Computed properties of Os3RuSe8 (R-3)

This crystal was derived from RuSe2 (Pa-3) by replacing 75% of the Ru by Os in an ordered pattern.

How was it computed?
We optimised the atoms and lattice with plane-wave r2SCAN in VASP, keeping the symmetry. We then ran the hybrid HSE06 (VASP) on the result.

Computing times, on virtual CPUs of a shared Intel Xeon server
Method | k-points | One run
r2SCAN (VASP) | 6×6×6 | 2.3 min on 4 CPUs
mBEEF (VASP) | 6×6×6 | 5 min on 2 CPUs
HSE06 (VASP) | 3×3×3 | 4.5 min on 16 CPUs
HSE12 (VASP) | 3×3×3 | 7.7 min on 16 CPUs
One run is the wall time to compute the 12-atom cell from scratch, at fixed geometry with those k-points, plus any analysis of its bands, orbitals and charges, which differs between methods.

Spin-orbit coupling is left out of the properties listed below, though the crystal holds Os. The thermal expansion is from quasi-harmonic theory to first order, for the perfect crystal. Against 74 measured crystals, r2SCAN's mean coefficient was typically 10% off, and one time in ten 30% or more. PBEsol's was no worse, at 9% and 21%. The phonons were computed in supercells, with k-meshes of their own and a smearing of 0.3 eV. r2SCAN finds a gap in Os3RuSe8, but PBEsol had decided which cells count as metals. The learned potential's expansion is only a rough guide: typically 10% off PBEsol's, and at times a third or more. A metal's electrons add a small part, which the learned potential leaves out.

Where are the atoms?
The crystal is trigonal (R-3). Its primitive cell in extended XYZ format, in Å:
12
Lattice="5.9784 0.0032 -0.0032 0.0032 5.9784 0.0032 -0.0032 0.0032 5.9784" pbc="T T T"
Se 2.269 2.27 2.264
Se 3.709 3.715 3.715
Se 0.721 3.718 5.26
Se 5.257 2.267 0.719
Se 5.251 0.725 3.709
Se 0.727 5.26 2.27
Se 3.718 5.255 0.727
Se 2.261 0.73 5.251
Os 0 0 0
Os 2.988 0.003 2.988
Os 2.991 2.991 0
Ru 0 2.991 2.991

What does the calculation predict?
Method | Band gap (eV) | Formation energy (eV/atom) | Volume per atom (Å³) | Mean linear thermal expansion coefficient at 300 K (10⁻⁶/K)
r2SCAN | 0.09 | −0.339 | 17.81 | 6.79
HSE06 | 0.70 | n/a | n/a | n/a

The hybrid HSE12 in the program VASP disagrees on the band gap, giving 0.96 eV.

What is known of its stability?
At 0 K, r2SCAN finds no imaginary vibration at the zone centre.